Mg2Hg3Zn3Te8 (P3m1)

Mg2Hg3Zn3Te8 was built from Mg2Hg3Zn3S8 (P3m1; itself made from ZnS by substitution) by replacing S by Te.

Method
r2SCAN: meta-GGA DFT (our DFT code), gave the structure
HSE06: hybrid DFT (our DFT code), relaxed for itself

Computing times, on virtual CPUs of a shared AMD EPYC server
Method | k-points | One run
r2SCAN (our DFT code) | 6×6×1 | 55 s on 2 CPUs
r2SCAN+D3(BJ) (our DFT code) | 6×6×1 | 40 s on 4 CPUs
MS0 (VASP) | 6×6×1 | not given
B1WC (VASP) | 3×3×1 | not given
HSE06 (our DFT code) | 4×4×1 | 2.2 min on 2 CPUs
One run is the wall time to compute the 16-atom cell from scratch, at fixed geometry with those k-points, plus any analysis of its bands, orbitals and charges, which differs between methods. Semilocal runs correct the energies, forces and stresses of HSE06 (our DFT code) for a coarse k-mesh, and a single run's time leaves them out.

Spin-orbit coupling is left out of the properties listed below, though the crystal holds Hg and Te. For the thermal conductivity, force constants were fitted to randomly displaced supercells, with k-meshes of their own, for the phonons' Boltzmann equation with three-phonon, four-phonon and isotope scattering. The crystal is perfect, ordered and at its 0 K volume, and conduction and scattering by electrons are left out. With r2SCAN or PBEsol, half of about 90 measured crystals came within a fifth and nine in ten within a factor of 2, not counting the softest and most anharmonic, for which no value is given. Heat that tunnels between modes is added, by Wigner's formula. A random alloy can conduct several times less than an ordered one, and tens of times less if its masses differ widely. The HSE06 k-mesh is coarse, which can put its gap about 0.05 eV off.

Structure
data_Mg2Hg3Zn3Te8
_symmetry_space_group_name_H-M 'P3m1'
_symmetry_Int_Tables_number 156
_cell_length_a 4.496
_cell_length_b 4.496
_cell_length_c 29.669
_cell_angle_alpha 90
_cell_angle_beta 90
_cell_angle_gamma 120
loop_
_atom_site_label
_atom_site_fract_x
_atom_site_fract_y
_atom_site_fract_z
Mg1 0.3333 0.6667 0.1256
Mg2 0.3333 0.6667 0.3843
Te1 0 0 0.0934
Te2 0.3333 0.6667 0.2201
Te3 0 0 0.352
Te4 0.3333 0.6667 0.479
Te5 0 0 0.5965
Te6 0.3333 0.6667 0.7138
Te7 0 0 0.8304
Te8 0.3333 0.6667 0.9618
Zn1 0 0 0.5068
Zn2 0.3333 0.6667 0.624
Zn3 0 0 0.7409
Hg1 0 0 0.998
Hg2 0 0 0.2568
Hg3 0.3333 0.6667 0.8667

Properties
Band gap (eV): r2SCAN gives 0.52, HSE06 gives 0.91
Formation energy (eV/atom): r2SCAN gives −0.521, HSE06 gives −0.575
Volume per atom (Å³): r2SCAN gives 32.46, HSE06 gives 32.58
Mean lattice thermal conductivity at 300 K (W/(m K)): r2SCAN gives 1.48

In r2SCAN the gap is direct; the valence edge is mainly Te p; the conduction edge is mainly Hg s and Te s. LDA in the program VASP disagrees on the band gap, giving 0.03 eV. Local-orbital optB88-vdW in the program CP2K disagrees on the band gap, giving 0.11 eV.

Stability
At 0 K, r2SCAN finds no imaginary vibration at the zone centre, though PBEsol in the program VASP finds a vibration that is very soft or unstable.